Relaxed structures: W2MoS4Te2

In W2MoS4Te2, a fraction x of the S atoms was replaced by Se. Every composition used one cell of 9 atoms with 4 of these sites, and the atoms and the lattice relaxed.

W2MoSeS3Te2 (Cm), relaxed in rev-vdW-DF2 (VASP):
{"group": "Cm", "cell": {"a": 17.127, "b": 3.315, "c": 6.906, "beta": 107.12}, "sites": [["Mo", "2a", 0.1666, 0.5, 0.0063], ["S", "2a", 0.082, 0.5, 0.2338], ["S", "2a", 0.3626, 0.5, 0.7783], ["S", "2a", 0.4181, 0.5, 0.2468], ["Se", "2a", 0.254, 0, 0.259], ["Te", "2a", 0.0182, 0.5, 0.7154], ["Te", "2a", 0.1927, 0, 0.7194], ["W", "2a", 0.3388, 0, 0.0118], ["W", "2a", 0.4983, 0.5, 0.0111]]}

W2MoSeS3Te2 (Cm), relaxed in r2SCAN+D3(BJ) (VASP):
{"group": "Cm", "cell": {"a": 17.126, "b": 3.312, "c": 6.913, "beta": 107.09}, "sites": [["Mo", "2a", 0.3334, 0, 0.9939], ["S", "2a", 0.0822, 0, 0.7557], ["S", "2a", 0.1371, 0, 0.219], ["S", "2a", 0.4185, 0, 0.7692], ["Se", "2a", 0.2463, 0.5, 0.7444], ["Te", "2a", 0.3068, 0.5, 0.2773], ["Te", "2a", 0.4813, 0, 0.2813], ["W", "2a", 0.0019, 0, 0.9894], ["W", "2a", 0.1611, 0.5, 0.9881]]}

W2MoSe2S2Te2 (Cm), relaxed in rev-vdW-DF2 (VASP):
{"group": "Cm", "cell": {"a": 17.314, "b": 3.338, "c": 6.887, "beta": 105.84}, "sites": [["Mo", "2a", 0.3298, 0, 0.9905], ["S", "2a", 0.0873, 0, 0.7566], ["S", "2a", 0.2501, 0.5, 0.765], ["Se", "2a", 0.1381, 0, 0.2443], ["Se", "2a", 0.4156, 0, 0.7396], ["Te", "2a", 0.3055, 0.5, 0.2801], ["Te", "2a", 0.4761, 0, 0.2712], ["W", "2a", 0.002, 0, 0.9836], ["W", "2a", 0.1641, 0.5, 0.9875]]}

W2MoSe2S2Te2 (Cm), relaxed in r2SCAN+D3(BJ) (VASP):
{"group": "Cm", "cell": {"a": 17.304, "b": 3.335, "c": 6.894, "beta": 105.84}, "sites": [["Mo", "2a", 0.1703, 0.5, 0.0091], ["S", "2a", 0.2498, 0, 0.2325], ["S", "2a", 0.4124, 0.5, 0.2407], ["Se", "2a", 0.0839, 0.5, 0.2569], ["Se", "2a", 0.3622, 0.5, 0.7591], ["Te", "2a", 0.0242, 0.5, 0.7323], ["Te", "2a", 0.1948, 0, 0.7229], ["W", "2a", 0.3358, 0, 0.0122], ["W", "2a", 0.4979, 0.5, 0.0161]]}

W2MoSe3STe2 (Cm), relaxed in rev-vdW-DF2 (VASP):
{"group": "Cm", "cell": {"a": 17.44, "b": 3.361, "c": 6.957, "beta": 106.73}, "sites": [["Mo", "2a", 0.3317, 0, 0.9913], ["S", "2a", 0.085, 0, 0.7629], ["Se", "2a", 0.1396, 0, 0.2462], ["Se", "2a", 0.246, 0.5, 0.7446], ["Se", "2a", 0.4165, 0, 0.7454], ["Te", "2a", 0.3069, 0.5, 0.2738], ["Te", "2a", 0.478, 0, 0.2743], ["W", "2a", 0.0025, 0, 0.9892], ["W", "2a", 0.1625, 0.5, 0.9905]]}

W2MoSe3STe2 (Cm), relaxed in r2SCAN+D3(BJ) (VASP):
{"group": "Cm", "cell": {"a": 17.43, "b": 3.358, "c": 6.962, "beta": 106.72}, "sites": [["Mo", "2a", 0.3316, 0, 0.9915], ["S", "2a", 0.0853, 0, 0.7655], ["Se", "2a", 0.1393, 0, 0.2429], ["Se", "2a", 0.2462, 0.5, 0.7477], ["Se", "2a", 0.4171, 0, 0.7489], ["Te", "2a", 0.3065, 0.5, 0.2708], ["Te", "2a", 0.4776, 0, 0.2708], ["W", "2a", 0.0026, 0, 0.9895], ["W", "2a", 0.1625, 0.5, 0.9907]]}

W2MoSe4Te2 (Cm), relaxed in rev-vdW-DF2 (VASP):
{"group": "Cm", "cell": {"a": 17.558, "b": 3.383, "c": 7.01, "beta": 105.97}, "sites": [["Mo", "2a", 0.1678, 0.5, 0.0037], ["Se", "2a", 0.083, 0.5, 0.248], ["Se", "2a", 0.2503, 0, 0.2472], ["Se", "2a", 0.3624, 0.5, 0.7596], ["Se", "2a", 0.4156, 0.5, 0.2558], ["Te", "2a", 0.0237, 0.5, 0.7275], ["Te", "2a", 0.1941, 0, 0.7243], ["W", "2a", 0.3356, 0, 0.0067], ["W", "2a", 0.4987, 0.5, 0.0088]]}

W2MoSe4Te2 (Cm), relaxed in r2SCAN+D3(BJ) (VASP):
{"group": "Cm", "cell": {"a": 17.546, "b": 3.38, "c": 7.013, "beta": 105.96}, "sites": [["Mo", "2a", 0.3322, 0, 0.9965], ["Se", "2a", 0.0846, 0, 0.7473], ["Se", "2a", 0.1373, 0, 0.237], ["Se", "2a", 0.2499, 0.5, 0.7557], ["Se", "2a", 0.4175, 0, 0.7553], ["Te", "2a", 0.3055, 0.5, 0.2727], ["Te", "2a", 0.476, 0, 0.2693], ["W", "2a", 0.0014, 0, 0.9914], ["W", "2a", 0.1644, 0.5, 0.9931]]}
